Relaxed structures: CdZn3O4

In CdZn3O4, one Zn atom in 12 (site 2 of 3) was replaced by Li or Cu. All runs used one cell of 32 atoms, in which the atoms and the lattice relaxed.

Li substituting for Zn (site 2 of 3) in CdZn3O4 (P3m1), 1 in 12, relaxed in PBE (Quantum ESPRESSO):
{"group": "P3m1", "cell": {"a": 6.674, "c": 10.969}, "sites": [["Cd", "1b", "1/3", "2/3", 0.7567], ["Cd", "3d", 0.3314, 0.1657, 0.7611], ["Li", "1a", 0, 0, 0.0165], ["O", "1a", 0, 0, 0.1967], ["O", "1a", 0, 0, 0.6653], ["O", "1b", "1/3", "2/3", 0.4319], ["O", "1b", "1/3", "2/3", 0.9589], ["O", "3d", 0.0001, 0.5, 0.1958], ["O", "3d", 0.3339, 0.167, 0.431], ["O", "3d", 0.3361, 0.1681, 0.9592], ["O", "3d", 0.5009, 0.0018, 0.6665], ["Zn", "1a", 0, 0, 0.486], ["Zn", "1b", "1/3", "2/3", 0.2489], ["Zn", "3d", 0.3278, 0.1639, 0.2468], ["Zn", "3d", 0.5006, 0.0011, 0.4872], ["Zn", "3d", 0.5024, 0.0048, 0.0121]]}

Cu substituting for Zn (site 2 of 3) in CdZn3O4 (P3m1), 1 in 12, spin-polarized, relaxed in PBE (Quantum ESPRESSO):
{"group": "P3m1", "cell": {"a": 6.7, "c": 11.007}, "sites": [["Cd", "1b", "1/3", "2/3", 0.755], ["Cd", "3d", 0.3333, 0.1666, 0.7567], ["Cu", "1a", 0, 0, 0.0141], ["O", "1a", 0, 0, 0.1936], ["O", "1a", 0, 0, 0.6668], ["O", "1b", "1/3", "2/3", 0.4319], ["O", "1b", "1/3", "2/3", 0.9585], ["O", "3d", 0.0002, 0.5001, 0.1953], ["O", "3d", 0.3329, 0.1665, 0.431], ["O", "3d", 0.3351, 0.1676, 0.9597], ["O", "3d", 0.5004, 0.0008, 0.6663], ["Zn", "1a", 0, 0, 0.4878], ["Zn", "1b", "1/3", "2/3", 0.251], ["Zn", "3d", 0.0003, 0.5001, 0.0141], ["Zn", "3d", 0.3337, 0.1669, 0.2501], ["Zn", "3d", 0.5001, 0.0001, 0.4873]]}
